Relaxed structures: InAlO3

Films of InAlO3 with (10-10) faces were cut to different thicknesses. Each has the bulk's composition, and bare surfaces. The in-plane lattice was held at the bulk's, and all atoms relaxed.

The (10-10) surface of InAlO3 (P63/mmc), 5.6 Å film, relaxed in PBEsol (VASP):
20
Lattice="3.2558 0 0 0 11.906 0 0 0 17.6994" pbc="T T F"
O 0 1.309 6.523
O 0 4.644 6.523
Al 0 2.977 7.126
O 1.628 8.93 7.252
In 1.628 0.25 7.449
In 1.628 5.703 7.449
O 1.628 2.977 7.927
Al 0 8.93 7.882
O 0 6.922 8.116
O 0 10.937 8.116
O 1.628 0.969 9.583
O 1.628 4.984 9.583
Al 1.628 2.977 9.818
O 0 8.93 9.772
In 0 6.203 10.251
In 0 11.656 10.251
O 0 2.977 10.447
Al 1.628 8.93 10.574
O 1.628 7.262 11.177
O 1.628 10.597 11.177

The (10-10) surface of InAlO3 (P63/mmc), 8.5 Å film, relaxed in PBEsol (VASP):
30
Lattice="3.2558 0 0 0 11.906 0 0 0 20.519" pbc="T T F"
O 0 1.264 6.424
O 0 4.689 6.424
Al 0 2.977 6.923
In 1.628 0.204 7.396
In 1.628 5.749 7.396
O 1.628 8.93 7.507
O 1.628 2.977 7.742
O 0 6.882 8.198
Al 0 8.93 8.151
O 0 10.977 8.198
O 1.628 1.12 9.427
O 1.628 4.833 9.427
Al 1.628 2.977 9.633
O 0 8.93 10.041
In 0 0 10.259
In 0 5.953 10.259
O 0 2.977 10.478
Al 1.628 8.93 10.886
O 1.628 7.073 11.092
O 1.628 10.786 11.092
O 0 0.929 12.321
O 0 5.024 12.321
Al 0 2.977 12.368
O 1.628 8.93 12.777
O 1.628 2.977 13.012
In 1.628 6.157 13.123
In 1.628 11.702 13.123
Al 0 8.93 13.596
O 0 7.218 14.095
O 0 10.642 14.095

The (10-10) surface of InAlO3 (P63/mmc), 11.3 Å film, relaxed in PBEsol (VASP):
40
Lattice="3.2558 0 0 0 11.906 0 0 0 23.3386" pbc="T T F"
O 0 1.254 6.399
O 0 4.699 6.399
Al 0 2.977 6.872
In 1.628 0.196 7.383
In 1.628 5.757 7.383
O 1.628 8.93 7.59
O 1.628 2.977 7.687
O 0 6.89 8.196
Al 0 8.93 8.233
O 0 10.969 8.196
O 1.628 1.113 9.392
O 1.628 4.84 9.392
Al 1.628 2.977 9.556
O 0 8.93 10.141
In 0 5.989 10.234
In 0 11.87 10.234
O 0 2.977 10.413
Al 1.628 8.93 11.041
O 1.628 7.043 11.156
O 1.628 10.816 11.156
O 0 1.09 12.182
O 0 4.863 12.182
Al 0 2.977 12.298
O 1.628 8.93 12.926
In 1.628 0.036 13.104
In 1.628 5.917 13.104
O 1.628 2.977 13.198
Al 0 8.93 13.782
O 0 7.066 13.946
O 0 10.793 13.946
O 1.628 0.937 15.142
Al 1.628 2.977 15.106
O 1.628 5.016 15.142
O 0 2.977 15.749
O 0 8.93 15.652
In 0 6.149 15.955
In 0 11.71 15.955
Al 1.628 8.93 16.466
O 1.628 7.207 16.939
O 1.628 10.652 16.939
